Relaxed structures: Sn5S2Se3

A uniaxial stress strained Sn5S2Se3 along [100]. Positive strain is tensile. Indices refer to the conventional cell of the ordered crystal (C2/m). On the cubic axes of the simpler crystal in which S and Se aren't told apart, [100] is of the type <211>. The atoms and the rest of the lattice relaxed, so that the only stress is the imposed one.

Sn5S2Se3 (R-3m), -1% uniaxial strain along [100], relaxed in PBE (VASP):
{"group": "C2/m", "cell": {"a": 7.247, "b": 4.237, "c": 17.466, "beta": 98.24}, "sites": [["S", "4i", 0.1004, 0, 0.3015], ["Se", "2d", 0, 0.5, 0.5], ["Se", "4i", 0.2009, 0.5, 0.1033], ["Sn", "2a", 0, 0, 0], ["Sn", "4i", 0.0987, 0.5, 0.7935], ["Sn", "4i", 0.201, 0, 0.6033]]}

Sn5S2Se3 (R-3m), -2% uniaxial strain along [100], relaxed in PBE (VASP):
{"group": "C2/m", "cell": {"a": 7.174, "b": 4.247, "c": 17.541, "beta": 98.44}, "sites": [["S", "4i", 0.1003, 0, 0.3015], ["Se", "2d", 0, 0.5, 0.5], ["Se", "4i", 0.2008, 0.5, 0.1033], ["Sn", "2a", 0, 0, 0], ["Sn", "4i", 0.0992, 0.5, 0.7936], ["Sn", "4i", 0.2009, 0, 0.6033]]}

Sn5S2Se3 (R-3m), -3% uniaxial strain along [100], relaxed in PBE (VASP):
{"group": "C2/m", "cell": {"a": 7.101, "b": 4.258, "c": 17.617, "beta": 98.65}, "sites": [["S", "4i", 0.1003, 0, 0.3015], ["Se", "2d", 0, 0.5, 0.5], ["Se", "4i", 0.2007, 0.5, 0.1033], ["Sn", "2a", 0, 0, 0], ["Sn", "4i", 0.0996, 0.5, 0.7936], ["Sn", "4i", 0.2006, 0, 0.6033]]}

Sn5S2Se3 (R-3m), -3% uniaxial strain along [100], other dimensions held, relaxed in PBE (VASP):
{"group": "C2/m", "cell": {"a": 7.101, "b": 4.227, "c": 17.381, "beta": 97.87}, "sites": [["S", "4i", 0.1004, 0, 0.3015], ["Se", "2d", 0, 0.5, 0.5], ["Se", "4i", 0.2008, 0.5, 0.1033], ["Sn", "2a", 0, 0, 0], ["Sn", "4i", 0.0992, 0.5, 0.7935], ["Sn", "4i", 0.2005, 0, 0.6034]]}
